Relaxed structures: LiSbSe2

Biaxial strain was applied to LiSbSe2 in the (001) plane. Positive strain is tensile. The atoms and the rest of the lattice relaxed, so that the only stress is the imposed one.

LiSbSe2 (Cm), -3% biaxial strain in the (001) plane, relaxed in LDA (VASP):
{"group": "Cm", "cell": {"a": 5.448, "b": 5.446, "c": 5.756, "beta": 90.01}, "sites": [["Li", "2a", 0.2616, 0, 0.0107], ["Sb", "2a", 0.2619, 0.5, 0.5552], ["Se", "2a", 0.2615, 0, 0.4757], ["Se", "2a", 0.2617, 0.5, 0.9956]]}

LiSbSe2 (Cm), -1.5% biaxial strain in the (001) plane, relaxed in LDA (VASP):
{"group": "Cm", "cell": {"a": 5.532, "b": 5.53, "c": 5.703, "beta": 90.07}, "sites": [["Li", "2a", 0.2387, 0.5, 0.0086], ["Sb", "2a", 0.2374, 0, 0.5519], ["Se", "2a", 0.2383, 0.5, 0.4803], ["Se", "2a", 0.2389, 0, 0.9964]]}

LiSbSe2 (Cm), +1.5% biaxial strain in the (001) plane, relaxed in LDA (VASP):
{"group": "Cm", "cell": {"a": 5.701, "b": 5.698, "c": 5.609, "beta": 91.4}, "sites": [["Li", "2a", 0.2392, 0.5, 0.0047], ["Sb", "2a", 0.2211, 0, 0.5464], ["Se", "2a", 0.2437, 0.5, 0.4872], ["Se", "2a", 0.2492, 0, 0.9989]]}

LiSbSe2 (Cm), +3% biaxial strain in the (001) plane, relaxed in LDA (VASP):
{"group": "Cm", "cell": {"a": 5.785, "b": 5.782, "c": 5.567, "beta": 91.75}, "sites": [["Li", "2a", 0.2342, 0.5, 0.0035], ["Sb", "2a", 0.2162, 0, 0.5436], ["Se", "2a", 0.2487, 0.5, 0.49], ["Se", "2a", 0.2542, 0, 0.0001]]}

LiSbSe2 (Cm), +3% biaxial strain in the (001) plane, other dimensions held, relaxed in LDA (VASP):
{"group": "Cm", "cell": {"a": 5.785, "b": 5.782, "c": 5.653, "beta": 90.55}, "sites": [["Li", "2a", 0.2355, 0.5, 0.0051], ["Sb", "2a", 0.2199, 0, 0.5474], ["Se", "2a", 0.2478, 0, 0.9954], ["Se", "2a", 0.25, 0.5, 0.4893]]}
